Relaxed structures: InGaPSb

One point defect at a time was put into strained InGaPSb: Ga-on-P antisite; P-on-In antisite; P-on-Sb antisite. The perfect cell has 32 atoms. Its lattice was held, and the atoms relaxed.

InGaPSb (Pmm2), under -1.6% of biaxial strain in the (001) plane (on the ordered crystal's own axes), relaxed in PBE (VASP):
{"group": "Pmm2", "cell": {"a": 4.187, "b": 4.251, "c": 6.208}, "sites": [["Ga", "1a", 0, 0, 0.9757], ["In", "1d", 0.5, 0.5, 0.5282], ["P", "1c", 0.5, 0, 0.7668], ["Sb", "1b", 0, 0.5, 0.2293]]}

A neutral Ga-on-P antisite in InGaPSb (Pmm2), under -1.6% of biaxial strain in the (001) plane (on the ordered crystal's own axes), 32-atom cell, relaxed in PBE (VASP):
{"group": "Fmm2", "cell": {"a": 16.749, "b": 17.003, "c": 12.416}, "sites": [["Ga", "4a", 0, 0, 0.7635], ["Ga", "8d", 0.1216, 0, 0.3645], ["Ga", "8d", 0.1322, 0, 0.8563], ["Ga", "16e", 0.1249, 0.2495, 0.3628], ["In", "8c", 0, 0.1224, 0.1352], ["In", "8c", 0, 0.1283, 0.6474], ["In", "16e", 0.2495, 0.1255, 0.6394], ["P", "4a", 0, 0, 0.2575], ["P", "8b", 0.25, 0.25, 0.2587], ["P", "8c", 0, 0.2445, 0.2583], ["P", "8d", 0.244, 0, 0.2577], ["Sb", "16e", 0.1226, 0.1253, 0.4916], ["Sb", "16e", 0.1267, 0.1238, 0.987]]}

A neutral P-on-In antisite in InGaPSb (Pmm2), under -1.6% of biaxial strain in the (001) plane (on the ordered crystal's own axes), 32-atom cell, relaxed in PBE (VASP):
{"group": "Fmm2", "cell": {"a": 16.749, "b": 17.003, "c": 12.416}, "sites": [["Ga", "16e", 0.1225, 0.1251, 0.2385], ["Ga", "16e", 0.1251, 0.1242, 0.7363], ["In", "4a", 0, 0, 0.0107], ["In", "8b", 0.25, 0.25, 0.0143], ["In", "8c", 0, 0.249, 0.5125], ["In", "8d", 0.2453, 0, 0.5139], ["P", "4a", 0, 0, 0.5189], ["P", "8c", 0, 0.1214, 0.629], ["P", "8c", 0, 0.125, 0.1316], ["P", "16e", 0.2492, 0.1244, 0.1347], ["Sb", "8d", 0.114, 0, 0.3714], ["Sb", "8d", 0.1284, 0, 0.865], ["Sb", "16e", 0.125, 0.2493, 0.8642]]}

A neutral P-on-Sb antisite in InGaPSb (Pmm2), under -1.6% of biaxial strain in the (001) plane (on the ordered crystal's own axes), 32-atom cell, relaxed in PBE (VASP):
{"group": "Fmm2", "cell": {"a": 16.749, "b": 17.003, "c": 12.416}, "sites": [["Ga", "8c", 0, 0.1155, 0.374], ["Ga", "8c", 0, 0.1255, 0.8612], ["Ga", "16e", 0.2487, 0.124, 0.8614], ["In", "8d", 0.117, 0, 0.6268], ["In", "8d", 0.1257, 0, 0.1395], ["In", "16e", 0.1239, 0.2482, 0.1417], ["P", "4a", 0, 0, 0.489], ["P", "16e", 0.1234, 0.1235, 0.7544], ["P", "16e", 0.1238, 0.123, 0.2625], ["Sb", "4a", 0, 0, 0.99], ["Sb", "8b", 0.25, 0.25, 0.4897], ["Sb", "8c", 0, 0.248, 0.4892], ["Sb", "8d", 0.2492, 0, 0.49]]}
